Computed properties of NaSnH (Ama2)

NaSnH was derived from KSnH (Ama2) by replacing K by Na.

Method
The DFT code relaxed the cell in PBEsol, with the DFT code's soft PAW datasets, plane waves to 420 eV, Gaussian smearing of 0.1 eV. A copy was also relaxed with the machine-learned potential PET-OMAD-S, r2SCAN and the hybrid HSE06.

Computing times, on virtual CPUs of a shared AMD EPYC server
Method | k-points | One run
PBEsol | 8×8×8 | 56 s on 1 CPU
r2SCAN | 8×8×8 | 34 s on 1 CPU
HSE06 | 8×8×8 | 60 s on 6 CPUs
PET-OMAD-S | n/a | under 1 s on 1 CPU
One run is the wall time to compute the 6-atom cell from scratch, at fixed geometry with those k-points, plus any analysis of its bands, orbitals and charges, which differs between methods.

The density of states is a broadened average over interpolated bands, and can be 20% or more from the value at the Fermi level itself.

Structure
The crystal is orthorhombic (Ama2). Its primitive cell in extended XYZ format, in Å:
6
Lattice="0 4.5272 0 5.7817 0 -2.4125 -5.7817 0 -2.4125" pbc="T T T"
H -0.968 3.395 -4.11
H 0.968 1.132 -4.11
Na -4.176 3.395 -2.32
Na 4.176 1.132 -2.32
Sn -0.961 3.395 -2.272
Sn 0.961 1.132 -2.272

Properties
Property | PBEsol | PET-OMAD-S | r2SCAN | HSE06
Formation energy (eV/atom) | −0.102 | −0.119 | −0.130 | −0.083
Volume per atom (Å³) | 21.05 | 21.01 | 21.74 | 21.97
Bulk modulus (GPa) | 21 | 20 | 20 | n/a
Density of states at E_F (states/eV per atom) | 0.05 | n/a | n/a | n/a
Shear modulus (GPa) | 10 | 10 | 9 | n/a
Debye temperature from elasticity (K) | 198 | 196 | 191 | n/a
Highest phonon at Γ (cm⁻¹) | 1296 | 1289 | 1416 | 1439

It has no band gap in PBEsol, and the states at the Fermi level are mainly Sn p.

Stability
At 0 K, PBEsol finds no imaginary vibration at the zone centre, though HSE06 finds almost no stiffness against one strain.